Relaxed structures: InAl4P5

Shear strain was applied to InAl4P5 between [100] and [001]. The strain is the decrease of the right angle between them, in hundredths of a radian. Indices refer to the conventional cell of the ordered crystal (Imm2). On the cubic axes of the simpler crystal in which Al and In aren't told apart, [001] is of the type <100> and [100] is of the type <110>. Only the atoms relaxed in the strained cells.

InAl4P5 (Imm2), +2.25% shear strain between [100] and [001], relaxed in r2SCAN:
{"group": "Cm", "cell": {"a": 6.735, "b": 19.665, "c": 3.929, "beta": 124.39}, "sites": [["Al", "4b", 0.0005, 0.3968, 0.0022], ["Al", "4b", 0.4986, 0.2975, 0.0001], ["In", "2a", 0.4997, 0.5, 0.0049], ["P", "2a", 0.2832, 0, 0.782], ["P", "4b", 0.2409, 0.3933, 0.7381], ["P", "4b", 0.2437, 0.2001, 0.7411]]}

InAl4P5 (Imm2), +2.25% shear strain between [100] and [001], relaxed in PBEsol:
{"group": "Cm", "cell": {"a": 6.719, "b": 19.618, "c": 3.922, "beta": 124.41}, "sites": [["Al", "4b", 0.0005, 0.3968, 0.0025], ["Al", "4b", 0.4988, 0.2974, 0.0006], ["In", "2a", 0.4996, 0.5, 0.0046], ["P", "2a", 0.2823, 0, 0.7806], ["P", "4b", 0.2412, 0.3934, 0.7384], ["P", "4b", 0.2436, 0.2, 0.7409]]}

InAl4P5 (Imm2), +4.5% shear strain between [100] and [001], relaxed in r2SCAN:
{"group": "Cm", "cell": {"a": 6.663, "b": 19.665, "c": 3.929, "beta": 123.52}, "sites": [["Al", "4b", 0.0003, 0.3968, 0.0038], ["Al", "4b", 0.4984, 0.2975, 0.0015], ["In", "2a", 0.4995, 0.5, 0.0101], ["P", "2a", 0.2833, 0, 0.7808], ["P", "4b", 0.241, 0.3933, 0.7355], ["P", "4b", 0.2438, 0.2001, 0.7388]]}

InAl4P5 (Imm2), +4.5% shear strain between [100] and [001], relaxed in PBEsol:
{"group": "Cm", "cell": {"a": 6.647, "b": 19.618, "c": 3.923, "beta": 123.54}, "sites": [["Al", "4b", 0.0014, 0.2026, 0.9978], ["Al", "4b", 0.4996, 0.1032, 0.9957], ["In", "2a", 0.0006, 0, 0.9904], ["P", "2a", 0.2176, 0.5, 0.2209], ["P", "4b", 0.2563, 0.3, 0.2616], ["P", "4b", 0.2586, 0.1065, 0.2643]]}

InAl4P5 (Imm2), +6.75% shear strain between [100] and [001], relaxed in r2SCAN:
{"group": "Cm", "cell": {"a": 6.591, "b": 19.665, "c": 3.931, "beta": 122.65}, "sites": [["Al", "4b", 0.0019, 0.2025, 0.9973], ["Al", "4b", 0.4999, 0.1032, 0.9947], ["In", "2a", 0.0008, 0, 0.9848], ["P", "2a", 0.2165, 0.5, 0.2202], ["P", "4b", 0.2559, 0.3, 0.2635], ["P", "4b", 0.2586, 0.1067, 0.267]]}

InAl4P5 (Imm2), +6.75% shear strain between [100] and [001], relaxed in PBEsol:
{"group": "Cm", "cell": {"a": 6.576, "b": 19.618, "c": 3.924, "beta": 122.67}, "sites": [["Al", "4b", 0.0002, 0.3968, 0.006], ["Al", "4b", 0.4983, 0.2975, 0.0036], ["In", "2a", 0.4992, 0.5, 0.0145], ["P", "2a", 0.2826, 0, 0.7777], ["P", "4b", 0.2417, 0.3935, 0.7332], ["P", "4b", 0.244, 0.2, 0.7361]]}
